Relaxed structures: In4Ga3AlN8

One point defect at a time was put into In4Ga3AlN8: N vacancy (site 4 of 8); Al-on-Ga antisite (site 3 of 3). The perfect cell has 48 atoms. Its lattice was held, and the atoms relaxed.

A neutral N vacancy (site 4 of 8) in In4Ga3AlN8 (P3m1), 48-atom cell, relaxed in r2SCAN (VASP):
{"group": "P31m", "cell": {"a": 5.805, "c": 21.984}, "sites": [["Al", "1a", 0, 0, 0.0118], ["Al", "2b", "1/3", "2/3", 0.0113], ["Ga", "1a", 0, 0, 0.2302], ["Ga", "2b", "1/3", "2/3", 0.2417], ["Ga", "3c", 0, 0.3347, 0.6268], ["Ga", "3c", 0, 0.3361, 0.123], ["In", "1a", 0, 0, 0.5026], ["In", "1a", 0, 0, 0.7514], ["In", "2b", "1/3", "2/3", 0.4997], ["In", "2b", "1/3", "2/3", 0.7522], ["In", "3c", 0, 0.3073, 0.3646], ["In", "3c", 0, 0.3327, 0.8878], ["N", "1a", 0, 0, 0.0986], ["N", "1a", 0, 0, 0.6008], ["N", "1a", 0, 0, 0.85], ["N", "2b", "1/3", "2/3", 0.0977], ["N", "2b", "1/3", "2/3", 0.329], ["N", "2b", "1/3", "2/3", 0.5991], ["N", "2b", "1/3", "2/3", 0.8506], ["N", "3c", 0, 0.331, 0.4618], ["N", "3c", 0, 0.333, 0.9892], ["N", "3c", 0, 0.3334, 0.2136], ["N", "3c", 0, 0.3342, 0.7146]]}

A neutral N vacancy (site 4 of 8) in In4Ga3AlN8 (P3m1), 48-atom cell, relaxed in PBEsol (VASP):
{"group": "P31m", "cell": {"a": 5.791, "c": 21.948}, "sites": [["Al", "1a", 0, 0, 0.0116], ["Al", "2b", "1/3", "2/3", 0.0112], ["Ga", "1a", 0, 0, 0.2315], ["Ga", "2b", "1/3", "2/3", 0.2417], ["Ga", "3c", 0, 0.3345, 0.6266], ["Ga", "3c", 0, 0.3354, 0.1234], ["In", "1a", 0, 0, 0.5026], ["In", "1a", 0, 0, 0.7514], ["In", "2b", "1/3", "2/3", 0.4997], ["In", "2b", "1/3", "2/3", 0.7522], ["In", "3c", 0, 0.3069, 0.3646], ["In", "3c", 0, 0.3327, 0.8878], ["N", "1a", 0, 0, 0.0989], ["N", "1a", 0, 0, 0.6007], ["N", "1a", 0, 0, 0.8497], ["N", "2b", "1/3", "2/3", 0.0983], ["N", "2b", "1/3", "2/3", 0.329], ["N", "2b", "1/3", "2/3", 0.5988], ["N", "2b", "1/3", "2/3", 0.8503], ["N", "3c", 0, 0.3307, 0.4616], ["N", "3c", 0, 0.3331, 0.9889], ["N", "3c", 0, 0.3331, 0.214], ["N", "3c", 0, 0.3342, 0.7143]]}

A neutral Al-on-Ga antisite (site 3 of 3) in In4Ga3AlN8 (P3m1), 48-atom cell, relaxed in r2SCAN (VASP):
{"group": "P31m", "cell": {"a": 5.805, "c": 21.984}, "sites": [["Al", "1a", 0, 0, 0.627], ["Al", "3c", 0, 0.6666, 0.0114], ["Ga", "1a", 0, 0, 0.1247], ["Ga", "2b", "1/3", "2/3", 0.1246], ["Ga", "2b", "1/3", "2/3", 0.6267], ["Ga", "3c", 0, 0.6663, 0.2401], ["In", "1a", 0, 0, 0.3648], ["In", "1a", 0, 0, 0.8875], ["In", "2b", "1/3", "2/3", 0.3655], ["In", "2b", "1/3", "2/3", 0.8871], ["In", "3c", 0, 0.6678, 0.5013], ["In", "3c", 0, 0.6687, 0.7511], ["N", "1a", 0, 0, 0.2133], ["N", "1a", 0, 0, 0.4625], ["N", "1a", 0, 0, 0.712], ["N", "1a", 0, 0, 0.9872], ["N", "2b", "1/3", "2/3", 0.2132], ["N", "2b", "1/3", "2/3", 0.4636], ["N", "2b", "1/3", "2/3", 0.7145], ["N", "2b", "1/3", "2/3", 0.987], ["N", "3c", 0, 0.666, 0.3279], ["N", "3c", 0, 0.6666, 0.097], ["N", "3c", 0, 0.6673, 0.849], ["N", "3c", 0, 0.6759, 0.6008]]}

A neutral Al-on-Ga antisite (site 3 of 3) in In4Ga3AlN8 (P3m1), 48-atom cell, relaxed in PBEsol (VASP):
{"group": "P31m", "cell": {"a": 5.791, "c": 21.948}, "sites": [["Al", "1a", 0, 0, 0.6268], ["Al", "3c", 0, 0.6666, 0.0111], ["Ga", "1a", 0, 0, 0.1246], ["Ga", "2b", "1/3", "2/3", 0.1246], ["Ga", "2b", "1/3", "2/3", 0.6267], ["Ga", "3c", 0, 0.6664, 0.2403], ["In", "1a", 0, 0, 0.3652], ["In", "1a", 0, 0, 0.8875], ["In", "2b", "1/3", "2/3", 0.3658], ["In", "2b", "1/3", "2/3", 0.8871], ["In", "3c", 0, 0.6676, 0.5015], ["In", "3c", 0, 0.6685, 0.7512], ["N", "1a", 0, 0, 0.2134], ["N", "1a", 0, 0, 0.4627], ["N", "1a", 0, 0, 0.7122], ["N", "1a", 0, 0, 0.987], ["N", "2b", "1/3", "2/3", 0.2133], ["N", "2b", "1/3", "2/3", 0.4635], ["N", "2b", "1/3", "2/3", 0.7144], ["N", "2b", "1/3", "2/3", 0.9867], ["N", "3c", 0, 0.6661, 0.328], ["N", "3c", 0, 0.6666, 0.0971], ["N", "3c", 0, 0.6672, 0.8489], ["N", "3c", 0, 0.6745, 0.6008]]}
